Crystal record: CdAgPt2In2 (P-4m2)

CdAgPt2In2 was built from MgPtIn (F-43m) by replacing 50% of the Mg by Cd in an ordered pattern, then replacing Mg by Ag.

The DFT code relaxed the cell in r2SCAN, with the DFT code's soft PAW datasets, plane waves to 500 eV, Gaussian smearing of 0.1 eV. A copy was also relaxed with the hybrid HSE06, PBEsol and the machine-learned potential PET-OMAD-S.

Computing times, on virtual CPUs of a shared Intel Xeon server
Method | k-points | One run
r2SCAN | 8×8×6 | 4 min on 1 CPU
PBEsol | 8×8×6 | 2.9 min on 1 CPU
r2SCAN+SOC | 8×8×6 | 2.4 min on 4 CPUs
HSE06 | 7×7×5 | 3.1 min on 4 CPUs
PET-OMAD-S | n/a | under 1 s on 1 CPU
One run is the wall time to compute the 6-atom cell from scratch, at fixed geometry with those k-points, plus any analysis of its bands, orbitals and charges, which differs between methods.

HSE06 tends to make a metal's bands too wide and its moments too large, so a GGA is often nearer to measurement. The density of states is a broadened average over interpolated bands, and can be 20% or more from the value at the Fermi level itself.

The crystal is tetragonal (P-4m2). Its primitive cell in extended XYZ format, in Å:
6
Lattice="-4.4585 0 0 0 -4.4585 0 0 0 6.4369" pbc="T T T"
Cd 0 0 0
Ag -2.229 -2.229 3.218
In 0 0 3.218
In -2.229 -2.229 0
Pt 0 -2.229 4.838
Pt -2.229 0 1.599

Formation energy (eV/atom): r2SCAN gives −0.355, HSE06 gives −0.366, PBEsol gives −0.245, PET-OMAD-S gives −0.229
Volume per atom (Å³): r2SCAN gives 21.33, HSE06 gives 21.50, PBEsol gives 20.87, PET-OMAD-S gives 20.94
Bulk modulus (GPa): HSE06 gives 96, PBEsol gives 107, PET-OMAD-S gives 102
Density of states at E_F (states/eV per atom): r2SCAN gives 0.42, HSE06 gives 0.34, PBEsol gives 0.44
Shear modulus (GPa): HSE06 gives 7, PBEsol gives 11, PET-OMAD-S gives 11
Debye temperature from elasticity (K): HSE06 gives 100, PBEsol gives 124, PET-OMAD-S gives 121

It has no band gap in r2SCAN. It has none in HSE06 either.

At 0 K, r2SCAN finds no imaginary vibration at the zone centre.